Relaxed structures: C4H10N4O2

In C4H10N4O2 at 4 GPa, every O atom was replaced by S or Se. Each began in the structure of C4H10N4O2, and the atoms and the lattice relaxed at 4 GPa within its symmetry.

C4H10N4O2 (P-1), at 4 GPa, relaxed in HSE06+D3 (VASP):
{"group": "P-1", "cell": {"a": 4.86, "b": 7.44, "c": 8.481, "alpha": 91.22, "beta": 102.23, "gamma": 108.52}, "sites": [["C", "2i", 0.196, 0.6022, 0.8687], ["C", "2i", 0.3565, 0.1777, 0.1508], ["C", "2i", 0.3753, 0.6989, 0.0379], ["C", "2i", 0.395, 0.235, 0.5806], ["H", "2i", 0.0214, 0.739, 0.4334], ["H", "2i", 0.0232, 0.3818, 0.1614], ["H", "2i", 0.1305, 0.9902, 0.6539], ["H", "2i", 0.1668, 0.4508, 0.8564], ["H", "2i", 0.1712, 0.0926, 0.9088], ["H", "2i", 0.2417, 0.4433, 0.4987], ["H", "2i", 0.2693, 0.79, 0.0857], ["H", "2i", 0.3384, 0.6805, 0.6433], ["H", "2i", 0.3986, 0.596, 0.1245], ["H", "2i", 0.4991, 0.9893, 0.339], ["N", "2i", 0.1868, 0.3166, 0.5475], ["N", "2i", 0.3281, 0.0596, 0.6276], ["N", "2i", 0.3385, 0.1905, 0.9913], ["N", "2i", 0.3787, 0.7055, 0.7654], ["O", "2i", 0.1614, 0.0709, 0.2138], ["O", "2i", 0.343, 0.6784, 0.4337]]}

C4H10N4S2 (P-1), at 4 GPa, relaxed in HSE06+D3 (VASP):
{"group": "P-1", "cell": {"a": 5.449, "b": 6.86, "c": 9.746, "alpha": 77.55, "beta": 88.97, "gamma": 70.37}, "sites": [["C", "2i", 0.2211, 0.446, 0.8568], ["C", "2i", 0.3276, 0.325, 0.0064], ["C", "2i", 0.3612, 0.7843, 0.1499], ["C", "2i", 0.4708, 0.7895, 0.6044], ["H", "2i", 0.034, 0.4363, 0.8294], ["H", "2i", 0.0734, 0.8803, 0.5946], ["H", "2i", 0.2021, 0.6135, 0.8385], ["H", "2i", 0.2278, 0.2132, 0.0499], ["H", "2i", 0.2332, 0.6848, 0.5049], ["H", "2i", 0.2637, 0.8862, 0.9387], ["H", "2i", 0.3125, 0.4291, 0.0781], ["H", "2i", 0.315, 0.0633, 0.6709], ["H", "2i", 0.3549, 0.0572, 0.2971], ["H", "2i", 0.4111, 0.3751, 0.6659], ["N", "2i", 0.2414, 0.7922, 0.5602], ["N", "2i", 0.4012, 0.7862, 0.0147], ["N", "2i", 0.4207, 0.336, 0.7726], ["N", "2i", 0.4712, 0.9289, 0.6811], ["S", "2i", 0.0777, 0.917, 0.2111], ["S", "2i", 0.2461, 0.3832, 0.431]]}

C4H10N4S2 (P-1), at 4 GPa, relaxed in rVV10 (our DFT code):
{"group": "P-1", "cell": {"a": 5.466, "b": 6.838, "c": 9.736, "alpha": 77.46, "beta": 88.78, "gamma": 70.91}, "sites": [["C", "2i", 0.2202, 0.4515, 0.8565], ["C", "2i", 0.3215, 0.3266, 0.0075], ["C", "2i", 0.3611, 0.7805, 0.1493], ["C", "2i", 0.4707, 0.7916, 0.6056], ["H", "2i", 0.0324, 0.4444, 0.8267], ["H", "2i", 0.0719, 0.8814, 0.5978], ["H", "2i", 0.2083, 0.6188, 0.8393], ["H", "2i", 0.222, 0.2114, 0.0482], ["H", "2i", 0.2292, 0.6873, 0.5046], ["H", "2i", 0.2709, 0.8875, 0.9353], ["H", "2i", 0.3035, 0.4295, 0.0814], ["H", "2i", 0.321, 0.0699, 0.6702], ["H", "2i", 0.3511, 0.0554, 0.295], ["H", "2i", 0.4157, 0.3825, 0.6639], ["N", "2i", 0.2395, 0.7956, 0.5604], ["N", "2i", 0.404, 0.7826, 0.0124], ["N", "2i", 0.4206, 0.339, 0.7716], ["N", "2i", 0.4729, 0.9306, 0.685], ["S", "2i", 0.0737, 0.9113, 0.2108], ["S", "2i", 0.2452, 0.3826, 0.4313]]}

C4H10N4Se2 (P-1), at 4 GPa, relaxed in HSE06+D3 (VASP):
{"group": "P-1", "cell": {"a": 5.645, "b": 6.968, "c": 9.634, "alpha": 79.77, "beta": 88.67, "gamma": 71.5}, "sites": [["C", "2i", 0.2314, 0.4487, 0.8675], ["C", "2i", 0.3168, 0.3262, 0.0162], ["C", "2i", 0.3702, 0.776, 0.1384], ["C", "2i", 0.4618, 0.8046, 0.6078], ["H", "2i", 0.0558, 0.4377, 0.8321], ["H", "2i", 0.0816, 0.8833, 0.596], ["H", "2i", 0.2098, 0.2217, 0.0521], ["H", "2i", 0.214, 0.611, 0.8581], ["H", "2i", 0.2436, 0.682, 0.5122], ["H", "2i", 0.3037, 0.8911, 0.928], ["H", "2i", 0.3043, 0.4235, 0.0946], ["H", "2i", 0.3158, 0.0884, 0.6576], ["H", "2i", 0.3709, 0.0306, 0.302], ["H", "2i", 0.4458, 0.3988, 0.6785], ["N", "2i", 0.2468, 0.7944, 0.5657], ["N", "2i", 0.4242, 0.7891, 0.0034], ["N", "2i", 0.4327, 0.3476, 0.7824], ["N", "2i", 0.461, 0.9553, 0.6755], ["Se", "2i", 0.0679, 0.91, 0.2068], ["Se", "2i", 0.2378, 0.3864, 0.4218]]}

C4H10N4Se2 (P-1), at 4 GPa, relaxed in rVV10 (our DFT code):
{"group": "P-1", "cell": {"a": 5.674, "b": 6.959, "c": 9.63, "alpha": 79.86, "beta": 88.65, "gamma": 71.89}, "sites": [["C", "2i", 0.2291, 0.4544, 0.8689], ["C", "2i", 0.3113, 0.3283, 0.0184], ["C", "2i", 0.3715, 0.7726, 0.1369], ["C", "2i", 0.4603, 0.808, 0.6087], ["H", "2i", 0.0533, 0.4447, 0.8318], ["H", "2i", 0.0789, 0.886, 0.5977], ["H", "2i", 0.2042, 0.2216, 0.0516], ["H", "2i", 0.2159, 0.6168, 0.8611], ["H", "2i", 0.2401, 0.6858, 0.5098], ["H", "2i", 0.2977, 0.4238, 0.0992], ["H", "2i", 0.3107, 0.8921, 0.9244], ["H", "2i", 0.3191, 0.0957, 0.657], ["H", "2i", 0.3702, 0.0278, 0.2988], ["H", "2i", 0.4492, 0.4085, 0.679], ["N", "2i", 0.2443, 0.7984, 0.565], ["N", "2i", 0.4278, 0.7867, 0.0006], ["N", "2i", 0.4314, 0.3516, 0.7826], ["N", "2i", 0.4597, 0.9586, 0.6797], ["Se", "2i", 0.0648, 0.9053, 0.2061], ["Se", "2i", 0.236, 0.3844, 0.4213]]}

C4H10N4Se2 (P-1), at 4 GPa, relaxed in r2SCAN+D3(BJ) (our DFT code):
{"group": "P-1", "cell": {"a": 5.624, "b": 6.921, "c": 9.599, "alpha": 79.3, "beta": 88.5, "gamma": 72.13}, "sites": [["C", "2i", 0.2317, 0.4517, 0.8683], ["C", "2i", 0.3173, 0.3279, 0.0181], ["C", "2i", 0.3712, 0.7751, 0.1386], ["C", "2i", 0.4617, 0.8059, 0.6084], ["H", "2i", 0.0535, 0.4428, 0.8345], ["H", "2i", 0.0811, 0.8836, 0.5961], ["H", "2i", 0.2098, 0.2218, 0.0546], ["H", "2i", 0.2214, 0.6139, 0.8574], ["H", "2i", 0.2422, 0.6849, 0.5096], ["H", "2i", 0.3037, 0.8903, 0.9265], ["H", "2i", 0.3068, 0.4249, 0.0967], ["H", "2i", 0.3184, 0.0893, 0.6588], ["H", "2i", 0.3703, 0.0307, 0.299], ["H", "2i", 0.4434, 0.4007, 0.6774], ["N", "2i", 0.2461, 0.7968, 0.5642], ["N", "2i", 0.4234, 0.7871, 0.0023], ["N", "2i", 0.4297, 0.3468, 0.7819], ["N", "2i", 0.4605, 0.9543, 0.6798], ["Se", "2i", 0.0679, 0.9074, 0.2071], ["Se", "2i", 0.2372, 0.3824, 0.4225]]}
